Relaxed structures: Be2HgZnS4

One point defect at a time was put into Be2HgZnS4: Zn-on-Be antisite (site 1 of 2); S vacancy (next to 1 Be, 2 Hg and 1 Zn); Be-on-Zn antisite. The perfect cell has 32 atoms. Its lattice was held, and the atoms relaxed.

Be2HgZnS4 (Cm), relaxed in r2SCAN+D4:
{"group": "Cm", "cell": {"a": 12.493, "b": 3.671, "c": 6.409, "beta": 99.62}, "sites": [["Be", "2a", 0.2457, 0, 0.7428], ["Be", "2a", 0.2527, 0.5, 0.2571], ["Hg", "2a", 0.4884, 0.5, 0.9949], ["S", "2a", 0.0775, 0, 0.675], ["S", "2a", 0.0862, 0.5, 0.2144], ["S", "2a", 0.2895, 0.5, 0.9289], ["S", "2a", 0.3104, 0, 0.4371], ["Zn", "2a", 0.4997, 0, 0.4998]]}

A neutral Zn-on-Be antisite (site 1 of 2) in Be2HgZnS4 (Cm), 32-atom cell, relaxed in HSE06:
32
Lattice="-6.2614 -5.5388 -0.0235 -5.1524 1.8463 -6.3625 1.1089 -7.3851 -6.339" pbc="T T T"
Be -7.4 -9.237 -11.071
S -5.376 -5.537 -10.653
Zn -4.589 -7.383 -9.542
Zn -4.549 -3.721 -9.515
S -8.503 -5.506 -9.154
S -8.512 -9.249 -9.135
S -2.276 -7.403 -9.146
Be -8.027 -7.353 -8.035
Be -1.775 -5.584 -8.001
Be -8.024 -3.689 -7.956
S -6.015 -11.091 -7.688
S -5.998 -7.403 -7.739
S -5.983 -3.682 -7.722
Hg -4.989 -9.229 -6.379
Hg -5.086 -5.553 -6.343
Hg -11.282 -3.7 -6.345
Hg -5.073 -1.821 -6.345
S -2.652 -5.684 -5.998
S -2.638 -1.703 -6.004
S -2.583 -9.248 -5.885
S -8.865 -3.678 -5.906
Be -8.521 -5.505 -4.763
Be -2.251 -7.417 -4.741
Zn -2.294 -3.693 -4.719
S -6.307 -9.228 -4.285
S -6.493 -5.535 -4.31
S -6.479 -1.855 -4.307
Zn -5.656 -7.353 -3.176
Zn -5.748 -3.698 -3.157
S -3.468 -3.691 -2.627
Be -2.883 -1.838 -1.599
S -0.844 -1.821 -1.377

A neutral Zn-on-Be antisite (site 1 of 2) in Be2HgZnS4 (Cm), 32-atom cell, relaxed in PBEsol:
32
Lattice="-6.2119 -5.4957 -0.025 -5.1134 1.8319 -6.3207 1.0986 -7.3275 -6.2958" pbc="T T T"
Be -7.352 -9.164 -10.998
S -5.331 -5.493 -10.575
Zn -4.551 -7.325 -9.48
Zn -4.513 -3.692 -9.455
S -8.456 -9.176 -9.077
S -2.27 -7.345 -9.084
S -8.447 -5.465 -9.094
Be -7.978 -7.302 -7.985
Be -1.775 -5.535 -7.949
Be -7.974 -3.662 -7.91
S -5.951 -7.344 -7.697
S -5.936 -3.652 -7.682
S -5.968 -11.005 -7.645
Hg -4.946 -9.156 -6.335
Hg -5.042 -5.505 -6.299
Hg -11.188 -3.676 -6.305
Hg -5.027 -1.807 -6.298
S -2.621 -5.629 -5.95
S -2.605 -1.7 -5.956
S -8.785 -3.65 -5.867
S -2.552 -9.175 -5.844
Be -2.242 -7.355 -4.703
Be -8.462 -5.466 -4.727
Zn -2.281 -3.665 -4.684
S -6.262 -9.157 -4.253
S -6.437 -5.492 -4.273
S -6.425 -1.841 -4.27
Zn -5.61 -7.297 -3.158
Zn -5.697 -3.669 -3.139
S -3.446 -3.662 -2.621
Be -2.873 -1.821 -1.596
S -0.837 -1.81 -1.378

A neutral Zn-on-Be antisite (site 1 of 2) in Be2HgZnS4 (Cm), 32-atom cell, relaxed in r2SCAN:
32
Lattice="-6.2626 -5.5307 -0.027 -5.157 1.8436 -6.369 1.1056 -7.3743 -6.342" pbc="T T T"
Be -7.406 -9.223 -11.078
S -5.376 -5.528 -10.656
Zn -4.6 -7.371 -9.549
Zn -4.562 -3.713 -9.527
S -2.3 -7.391 -9.153
S -8.53 -5.5 -9.165
S -8.538 -9.235 -9.148
Be -8.038 -7.346 -8.045
Be -1.785 -5.571 -8.008
Be -8.035 -3.685 -7.974
S -6.005 -7.387 -7.755
S -6.023 -11.075 -7.706
S -5.991 -3.676 -7.742
Hg -4.983 -9.213 -6.387
Hg -11.274 -3.697 -6.357
Hg -5.076 -5.538 -6.344
Hg -5.063 -1.823 -6.346
S -2.644 -5.664 -5.993
S -2.63 -1.712 -5.998
S -2.578 -9.234 -5.887
S -8.86 -3.673 -5.913
Be -8.522 -5.501 -4.764
Be -2.251 -7.403 -4.738
Zn -2.294 -3.688 -4.716
S -6.316 -9.215 -4.289
S -6.49 -5.527 -4.306
S -6.478 -1.852 -4.303
Zn -5.667 -7.347 -3.182
Zn -5.753 -3.693 -3.163
S -3.483 -3.686 -2.646
Be -2.888 -1.835 -1.609
S -0.847 -1.823 -1.387

A neutral Zn-on-Be antisite (site 1 of 2) in Be2HgZnS4 (Cm), 32-atom cell, relaxed in r2SCAN+D4:
32
Lattice="-6.2464 -5.5066 -0.029 -5.1458 1.8355 -6.3424 1.1006 -7.3421 -6.3134" pbc="T T T"
Be -7.392 -9.183 -11.03
S -5.368 -5.504 -10.612
Zn -4.589 -7.338 -9.508
Zn -4.551 -3.697 -9.487
S -8.52 -9.194 -9.109
S -2.298 -7.36 -9.113
S -8.512 -5.476 -9.128
Be -8.022 -7.315 -8.013
Be -1.786 -5.547 -7.974
Be -8.019 -3.669 -7.941
S -6.014 -11.027 -7.672
S -5.995 -7.353 -7.723
S -5.981 -3.659 -7.712
Hg -4.965 -9.172 -6.364
Hg -5.061 -5.511 -6.317
Hg -11.241 -3.683 -6.334
Hg -5.047 -1.816 -6.317
S -2.638 -5.641 -5.967
S -2.623 -1.704 -5.973
S -2.571 -9.194 -5.861
S -8.836 -3.657 -5.888
Be -2.249 -7.371 -4.716
Be -8.504 -5.477 -4.744
Zn -2.291 -3.672 -4.694
S -6.302 -9.175 -4.275
S -6.478 -5.504 -4.29
S -6.465 -1.844 -4.286
Zn -5.651 -7.315 -3.17
Zn -5.738 -3.677 -3.15
S -3.476 -3.67 -2.634
Be -2.883 -1.827 -1.603
S -0.848 -1.817 -1.382

A neutral S vacancy (next to 1 Be, 2 Hg and 1 Zn) in Be2HgZnS4 (Cm), 32-atom cell, relaxed in HSE06:
31
Lattice="-6.2614 -5.5388 -0.0235 -5.1524 1.8463 -6.3625 1.1089 -7.3851 -6.339" pbc="T T T"
Be -7.376 -9.278 -11.149
S -5.298 -5.534 -10.811
Zn -4.62 -7.334 -9.572
Zn -4.631 -3.694 -9.592
S -8.54 -9.257 -9.095
S -2.27 -7.338 -9.062
S -8.465 -5.566 -9.123
Be -2.238 -5.522 -7.992
Be -7.989 -7.389 -7.948
Be -7.964 -3.699 -7.915
S -5.924 -7.488 -7.651
S -5.909 -3.681 -7.682
Hg -5.242 -12.417 -6.812
Hg -5.236 -9.75 -6.809
Hg -5.116 -5.571 -6.228
Hg -5.039 -1.795 -6.226
S -2.639 -9.278 -5.893
S -2.607 -5.537 -5.915
S -8.906 -3.692 -5.937
S -2.577 -1.803 -5.854
Be -2.207 -7.481 -4.736
Be -8.496 -5.442 -4.736
Be -2.178 -3.644 -4.706
S -6.381 -9.232 -4.465
S -6.473 -1.925 -4.177
S -6.467 -5.469 -4.146
Zn -5.648 -7.449 -3.206
Zn -5.63 -3.682 -2.902
S -3.271 -3.678 -2.732
Be -2.814 -1.863 -1.511
S -0.743 -1.753 -1.292

A neutral S vacancy (next to 1 Be, 2 Hg and 1 Zn) in Be2HgZnS4 (Cm), 32-atom cell, relaxed in PBEsol:
31
Lattice="-6.2119 -5.4957 -0.025 -5.1134 1.8319 -6.3207 1.0986 -7.3275 -6.2958" pbc="T T T"
Be -7.337 -9.202 -11.059
S -5.244 -5.492 -10.748
Zn -4.577 -7.277 -9.517
Zn -4.585 -3.669 -9.534
S -8.408 -5.515 -9.069
S -8.475 -9.179 -9.045
S -2.257 -7.296 -9.007
Be -7.937 -7.326 -7.903
Be -2.2 -5.483 -7.935
Be -7.918 -3.667 -7.874
S -5.871 -7.416 -7.612
S -5.86 -3.653 -7.648
Hg -5.193 -12.325 -6.776
Hg -5.186 -9.664 -6.768
Hg -5.072 -5.52 -6.177
Hg -5.004 -1.791 -6.172
S -2.627 -9.202 -5.855
S -2.573 -5.495 -5.863
S -8.847 -3.663 -5.9
S -2.548 -1.793 -5.817
Be -2.199 -7.409 -4.707
Be -8.439 -5.41 -4.704
Be -2.169 -3.625 -4.672
S -6.316 -9.161 -4.441
S -6.414 -5.418 -4.104
S -6.423 -1.918 -4.132
Zn -5.603 -7.389 -3.193
Zn -5.611 -3.653 -2.829
S -3.259 -3.652 -2.718
Be -2.805 -1.848 -1.518
S -0.733 -1.752 -1.293

A neutral S vacancy (next to 1 Be, 2 Hg and 1 Zn) in Be2HgZnS4 (Cm), 32-atom cell, relaxed in r2SCAN:
31
Lattice="-6.2626 -5.5307 -0.027 -5.157 1.8436 -6.369 1.1056 -7.3743 -6.342" pbc="T T T"
Be -7.388 -9.265 -11.158
S -5.292 -5.529 -10.815
Zn -4.625 -7.325 -9.583
Zn -4.636 -3.69 -9.605
S -8.56 -9.241 -9.106
S -2.289 -7.331 -9.069
S -8.486 -5.555 -9.135
Be -7.998 -7.373 -7.962
Be -2.25 -5.514 -8
Be -7.974 -3.696 -7.923
S -5.925 -7.462 -7.668
S -5.912 -3.678 -7.703
Hg -5.261 -12.393 -6.849
Hg -5.254 -9.739 -6.847
Hg -5.108 -5.557 -6.216
Hg -5.03 -1.802 -6.22
S -2.646 -9.263 -5.896
S -2.593 -5.528 -5.918
S -8.915 -3.688 -5.944
S -2.567 -1.8 -5.855
Be -2.203 -7.473 -4.739
Be -8.5 -5.432 -4.741
Be -2.169 -3.639 -4.705
S -6.368 -9.216 -4.464
S -6.475 -1.924 -4.169
S -6.466 -5.459 -4.135
Zn -5.652 -7.439 -3.208
Zn -5.637 -3.675 -2.896
S -3.288 -3.674 -2.737
Be -2.821 -1.864 -1.513
S -0.743 -1.764 -1.298

A neutral S vacancy (next to 1 Be, 2 Hg and 1 Zn) in Be2HgZnS4 (Cm), 32-atom cell, relaxed in r2SCAN+D4:
31
Lattice="-6.2464 -5.5066 -0.029 -5.1458 1.8355 -6.3424 1.1006 -7.3421 -6.3134" pbc="T T T"
Be -7.38 -9.223 -11.108
S -5.281 -5.506 -10.772
Zn -4.621 -3.674 -9.564
Zn -4.611 -7.294 -9.543
S -8.537 -9.199 -9.07
S -8.467 -5.528 -9.099
S -2.283 -7.304 -9.031
Be -2.238 -5.491 -7.966
Be -7.979 -7.338 -7.93
Be -7.96 -3.679 -7.894
S -5.901 -3.662 -7.673
S -5.911 -7.422 -7.635
Hg -5.25 -12.342 -6.821
Hg -5.244 -9.693 -6.819
Hg -5.088 -5.526 -6.184
Hg -5.015 -1.798 -6.188
S -2.647 -9.221 -5.871
S -2.582 -5.504 -5.89
S -8.9 -3.673 -5.921
S -2.56 -1.793 -5.831
Be -2.201 -7.437 -4.719
Be -8.483 -5.411 -4.723
Be -2.166 -3.625 -4.684
S -6.352 -9.175 -4.45
S -6.466 -1.918 -4.152
S -6.454 -5.433 -4.117
Zn -5.636 -7.405 -3.196
Zn -5.631 -3.658 -2.873
S -3.283 -3.659 -2.729
Be -2.818 -1.857 -1.511
S -0.744 -1.762 -1.293

A neutral Be-on-Zn antisite in Be2HgZnS4 (Cm), 32-atom cell, relaxed in HSE06:
32
Lattice="-6.2614 -5.5388 -0.0235 -5.1524 1.8463 -6.3625 1.1089 -7.3851 -6.339" pbc="T T T"
Be -7.374 -9.264 -11.063
S -5.357 -5.562 -10.663
Zn -4.585 -7.425 -9.525
Zn -4.594 -3.69 -9.536
S -8.536 -5.538 -9.151
S -8.523 -9.23 -9.139
S -2.258 -7.385 -9.119
Be -8.008 -7.373 -7.989
Be -1.713 -5.539 -8.001
Be -8.063 -3.672 -8.022
S -5.888 -11.078 -7.846
S -5.968 -7.368 -7.691
S -6.013 -3.668 -7.733
Hg -11.31 -3.694 -6.4
Hg -5.031 -9.267 -6.337
Hg -5.035 -5.496 -6.31
Hg -5.035 -1.851 -6.288
S -2.594 -9.256 -5.887
S -2.581 -5.538 -5.926
S -8.877 -3.693 -5.927
S -2.591 -1.822 -5.893
Be -2.241 -7.393 -4.729
Be -8.478 -5.504 -4.727
Be -2.287 -3.687 -4.725
S -0.239 -3.674 -4.295
S -6.427 -5.398 -4.235
S -6.434 -1.983 -4.224
Zn -5.71 -7.347 -3.197
Be -5.792 -3.693 -3.196
S -3.562 -3.694 -2.815
Be -2.911 -1.879 -1.649
S -0.863 -1.887 -1.36

A neutral Be-on-Zn antisite in Be2HgZnS4 (Cm), 32-atom cell, relaxed in PBEsol:
32
Lattice="-6.2119 -5.4957 -0.025 -5.1134 1.8319 -6.3207 1.0986 -7.3275 -6.2958" pbc="T T T"
Be -7.326 -9.188 -10.991
S -5.313 -5.518 -10.581
Zn -4.548 -7.367 -9.465
Zn -4.554 -3.661 -9.473
S -8.467 -9.157 -9.081
S -2.252 -7.328 -9.06
S -8.479 -5.495 -9.093
Be -8.012 -3.644 -7.969
Be -7.96 -7.317 -7.941
Be -1.716 -5.496 -7.946
S -5.848 -10.992 -7.802
S -5.964 -3.639 -7.69
S -5.922 -7.313 -7.65
Hg -11.219 -3.663 -6.356
Hg -4.99 -9.199 -6.292
Hg -4.993 -5.455 -6.268
Hg -4.992 -1.834 -6.245
S -2.552 -5.495 -5.883
S -8.798 -3.664 -5.889
S -2.561 -1.809 -5.852
S -2.565 -9.182 -5.848
Be -2.233 -7.334 -4.696
Be -8.42 -5.466 -4.698
Be -2.278 -3.659 -4.688
S -0.233 -3.646 -4.256
S -6.375 -5.362 -4.203
S -6.382 -1.962 -4.192
Zn -5.66 -7.291 -3.179
Be -5.727 -3.664 -3.176
S -3.535 -3.665 -2.799
Be -2.9 -1.862 -1.64
S -0.854 -1.871 -1.361

A neutral Be-on-Zn antisite in Be2HgZnS4 (Cm), 32-atom cell, relaxed in r2SCAN:
32
Lattice="-6.2626 -5.5307 -0.027 -5.157 1.8436 -6.369 1.1056 -7.3743 -6.342" pbc="T T T"
Be -7.381 -9.247 -11.072
S -5.359 -5.553 -10.661
Zn -4.596 -7.413 -9.534
Zn -4.604 -3.685 -9.542
S -8.549 -9.217 -9.151
S -8.56 -5.53 -9.163
S -2.283 -7.374 -9.128
Be -8.02 -7.363 -8.003
Be -1.727 -5.531 -8.008
Be -8.072 -3.666 -8.034
S -5.903 -11.062 -7.857
S -5.977 -7.361 -7.71
S -6.019 -3.663 -7.749
Hg -11.304 -3.687 -6.405
Hg -5.024 -9.255 -6.34
Hg -5.027 -5.491 -6.319
Hg -5.028 -1.844 -6.297
S -2.589 -9.242 -5.89
S -2.576 -5.531 -5.926
S -8.873 -3.687 -5.933
S -2.586 -1.82 -5.895
Be -2.242 -7.383 -4.728
Be -8.482 -5.499 -4.733
Be -2.285 -3.682 -4.723
S -0.234 -3.669 -4.288
S -6.429 -5.399 -4.239
S -6.436 -1.971 -4.229
Zn -5.716 -7.338 -3.203
Be -5.797 -3.687 -3.202
S -3.569 -3.688 -2.819
Be -2.915 -1.875 -1.656
S -0.864 -1.88 -1.372

A neutral Be-on-Zn antisite in Be2HgZnS4 (Cm), 32-atom cell, relaxed in r2SCAN+D4:
32
Lattice="-6.2464 -5.5066 -0.029 -5.1458 1.8355 -6.3424 1.1006 -7.3421 -6.3134" pbc="T T T"
Be -7.367 -9.206 -11.025
S -5.35 -5.529 -10.615
Zn -4.585 -7.381 -9.493
Zn -4.593 -3.668 -9.501
S -8.53 -9.176 -9.113
S -2.28 -7.342 -9.088
S -8.542 -5.507 -9.125
Be -8.004 -7.331 -7.97
Be -1.727 -5.507 -7.972
Be -8.057 -3.65 -8.001
S -5.893 -11.014 -7.824
S -5.966 -7.329 -7.677
S -6.009 -3.646 -7.717
Hg -11.272 -3.672 -6.38
Hg -5.008 -9.216 -6.312
Hg -5.01 -5.467 -6.293
Hg -5.011 -1.835 -6.271
S -2.582 -9.201 -5.864
S -2.569 -5.507 -5.9
S -8.85 -3.671 -5.909
S -2.579 -1.812 -5.869
Be -2.239 -7.35 -4.707
Be -8.463 -5.476 -4.714
Be -2.284 -3.666 -4.701
S -0.238 -3.653 -4.269
S -6.415 -5.376 -4.224
S -6.422 -1.963 -4.213
Zn -5.7 -7.306 -3.191
Be -5.782 -3.671 -3.19
S -3.563 -3.672 -2.809
Be -2.912 -1.867 -1.65
S -0.866 -1.872 -1.367
